Tetragonal ScMnFe2C from first principles

ScMnFe2C was built from ScMnCo2C (P4/mmm) by replacing Co by Fe.

How was it computed?
VASP relaxed the cell in PBEsol, with PBE PAW potentials (C, Sc_sv, Mn_pv, Fe), a 520 eV cutoff, Gaussian smearing of 0.1 eV. That geometry also served for the hybrid HSE06 (our DFT code). A copy was also relaxed with the machine-learned potential PET-OMat-S.

Computing times, on virtual CPUs of a shared AMD EPYC server
Method | k-points | One run
PBEsol (VASP) | 10×10×10 | not given
r2SCAN (GPAW) | 10×10×10 | not given
OFR2 (VASP) | 10×10×10 | not given
HSE06 (our DFT code) | 8×8×8 | 48 s on 6 CPUs
HSE03 (our DFT code) | 8×8×8 | 38 s on 6 CPUs
PET-OMat-S | n/a | under 1 s on 1 CPU
PBEsol+DMFT (w2dynamics) | 16×16×16 | not given
One run is the wall time to compute the 5-atom cell from scratch, at fixed geometry with those k-points, plus any analysis of its bands, orbitals and charges, which differs between methods. DMFT's k-points and times are for primitive cells, which can have fewer atoms, and one run covers its bands and all the iterations of its loop.

The formation energy's elemental references include diamond-cubic C and antiferromagnetic fcc Mn. HSE06 tends to make a metal's bands too wide and its moments too large, so a GGA is often nearer to measurement. The spins were started parallel, and another order may lie lower.

Where are the atoms?
data_ScMnFe2C
_symmetry_space_group_name_H-M 'P4/mmm'
_symmetry_Int_Tables_number 123
_cell_length_a 3.826
_cell_length_b 3.826
_cell_length_c 3.819
_cell_angle_alpha 90
_cell_angle_beta 90
_cell_angle_gamma 90
loop_
_atom_site_label
_atom_site_fract_x
_atom_site_fract_y
_atom_site_fract_z
C1 0.5 0.5 0.5
Sc1 0 0 0
Mn1 0.5 0.5 0
Fe1 0 0.5 0.5

What does the calculation predict?
Property | Method and value
Formation energy (eV/atom) | PBEsol gives −0.220, PET-OMat-S gives −0.189
Spin moment per atom (μB) | PBEsol gives 0.73, HSE06 gives 1.51
Volume per atom (Å³) | PBEsol gives 11.18, PET-OMat-S gives 11.46
Bulk modulus (GPa) | PET-OMat-S gives 173

It has no band gap in PBEsol, and the states at the Fermi level are mainly Fe d and Mn d. It has none in HSE06 or HSE03 either. In our DFT code, PBEsol converged to another spin state. LDA in our DFT code disagrees on the spin moment per atom, giving 0.35 μB. RPA@PBEsol in the program VASP has no result, as its orbitals don't keep the cell's spin state. Dynamical mean-field theory (PBEsol+DMFT in w2dynamics; U = 6.6 eV and J = 0.82 eV on Fe d; U = 6 eV and J = 0.76 eV on Mn d) describes the paramagnet at 600 K. Such results depend on U and J. The paramagnet is a metal whose quasiparticles are damped, so its mass enhancement is rough. It has a mass enhancement of 2.6 and unscreened d moments of up to 1.4 μB.

What is known of its stability?
At 0 K, PBEsol in our DFT code finds no imaginary vibration at the zone centre.